Relaxed structures: Hf3ZrO8

In Hf3ZrO8, every Zr atom was replaced by Ti or Nb. Each began in the structure of Hf3ZrO8, and the atoms and the lattice relaxed within its symmetry.

Hf3ZrO8 (P-4m2), relaxed in PBE (Quantum ESPRESSO):
{"group": "P-4m2", "cell": {"a": 3.6, "c": 10.518}, "sites": [["Hf", "1a", 0, 0, 0], ["Hf", "2f", 0.5, 0.5, 0.2493], ["O", "2g", 0, 0.5, 0.0959], ["O", "2g", 0, 0.5, 0.3452], ["O", "2g", 0, 0.5, 0.5977], ["O", "2g", 0, 0.5, 0.8466], ["Zr", "1d", 0, 0, 0.5]]}

Hf3ZrO8 (P-4m2), relaxed in r2SCAN+rVV10 (VASP):
{"group": "P-4m2", "cell": {"a": 3.564, "c": 10.314}, "sites": [["Hf", "1a", 0, 0, 0], ["Hf", "2f", 0.5, 0.5, 0.249], ["O", "2g", 0, 0.5, 0.0993], ["O", "2g", 0, 0.5, 0.3483], ["O", "2g", 0, 0.5, 0.6018], ["O", "2g", 0, 0.5, 0.8504], ["Zr", "1d", 0, 0, 0.5]]}

Hf3TiO8 (P-4m2), unstable to distortion according to a learned potential, relaxed in r2SCAN+rVV10 (VASP):
{"group": "P-4m2", "cell": {"a": 3.514, "c": 10.27}, "sites": [["Hf", "1a", 0, 0, 0], ["Hf", "2f", 0.5, 0.5, 0.2534], ["O", "2g", 0, 0.5, 0.0989], ["O", "2g", 0, 0.5, 0.3505], ["O", "2g", 0, 0.5, 0.5887], ["O", "2g", 0, 0.5, 0.8454], ["Ti", "1d", 0, 0, 0.5]]}

Hf3NbO8 (P-4m2), relaxed in PBE (Quantum ESPRESSO):
{"group": "P-4m2", "cell": {"a": 3.586, "c": 10.409}, "sites": [["Hf", "1a", 0, 0, 0], ["Hf", "2f", 0.5, 0.5, 0.2522], ["Nb", "1d", 0, 0, 0.5], ["O", "2g", 0, 0.5, 0.0975], ["O", "2g", 0, 0.5, 0.3498], ["O", "2g", 0, 0.5, 0.5936], ["O", "2g", 0, 0.5, 0.8452]]}

Hf3NbO8 (P-4m2), relaxed in r2SCAN+rVV10 (VASP):
{"group": "P-4m2", "cell": {"a": 3.559, "c": 10.245}, "sites": [["Hf", "1a", 0, 0, 0], ["Hf", "2f", 0.5, 0.5, 0.2509], ["Nb", "1d", 0, 0, 0.5], ["O", "2g", 0, 0.5, 0.1001], ["O", "2g", 0, 0.5, 0.351], ["O", "2g", 0, 0.5, 0.5987], ["O", "2g", 0, 0.5, 0.8491]]}

Hf3TiO8 (P-4m2), held on the lattice of Hf3ZrO8, relaxed in r2SCAN+rVV10 (VASP):
{"group": "P-4m2", "cell": {"a": 3.564, "c": 10.317}, "sites": [["Hf", "1a", 0, 0, 0], ["Hf", "2f", 0.5, 0.5, 0.2533], ["O", "2g", 0, 0.5, 0.0965], ["O", "2g", 0, 0.5, 0.3478], ["O", "2g", 0, 0.5, 0.5868], ["O", "2g", 0, 0.5, 0.8432], ["Ti", "1d", 0, 0, 0.5]]}
